Relaxed structures: HfO2

One point defect at a time was put into HfO2: Hf interstitial; H interstitial. The perfect cell has 24 atoms. Its lattice was held, and the atoms relaxed.

A neutral Hf interstitial in HfO2 (P21/c), 24-atom cell, relaxed in PBEsol (Quantum ESPRESSO):
{"group": "P-1", "cell": {"a": 6.692, "b": 7.265, "c": 7.265, "alpha": 90.84, "beta": 116.29, "gamma": 116.29}, "sites": [["Hf", "1g", 0, 0.5, 0.5], ["Hf", "2i", 0.1992, 0.683, 0.2328], ["Hf", "2i", 0.2061, 0.1948, 0.7314], ["Hf", "2i", 0.284, 0.2601, 0.3008], ["Hf", "2i", 0.3284, 0.7971, 0.8416], ["O", "2i", 0.0012, 0.3336, 0.0899], ["O", "2i", 0.0081, 0.8225, 0.5971], ["O", "2i", 0.1545, 0.9442, 0.2977], ["O", "2i", 0.1922, 0.4586, 0.8124], ["O", "2i", 0.3166, 0.187, 0.0419], ["O", "2i", 0.3647, 0.7461, 0.5703], ["O", "2i", 0.489, 0.4024, 0.6475], ["O", "2i", 0.4985, 0.8853, 0.1763]]}

A neutral H interstitial in HfO2 (P21/c), 24-atom cell, relaxed in PBEsol (Quantum ESPRESSO):
25
Lattice="4.222 0 5.1917 -5.0991 5.1744 0.0001 -5.0991 -5.1744 0.0001" pbc="T T T"
O -5.64 -0.859 0.752
O -0.582 -0.678 0.862
Hf -8.838 0.269 0.934
Hf -3.906 0.196 0.966
H -0.943 0.135 1.34
Hf -1.736 -2.424 1.432
Hf -1.706 2.786 1.434
O -5.035 1.785 1.618
O -5.077 -3.484 1.68
O -3.296 -1.287 2.401
O -3.269 3.934 2.389
O -2.717 -3.917 2.581
O -2.757 1.209 2.574
O -0.97 -1.794 3.32
O -0.994 3.374 3.395
Hf -4.345 -2.836 3.589
Hf -4.311 2.368 3.557
Hf -2.137 -0.268 4.012
Hf 2.963 -0.205 3.954
O -0.36 0.757 4.242
O -5.453 0.805 4.256
O -3.728 -1.368 5.006
O 1.471 -1.344 4.989
O -3.075 1.318 5.14
O 1.939 1.308 5.184
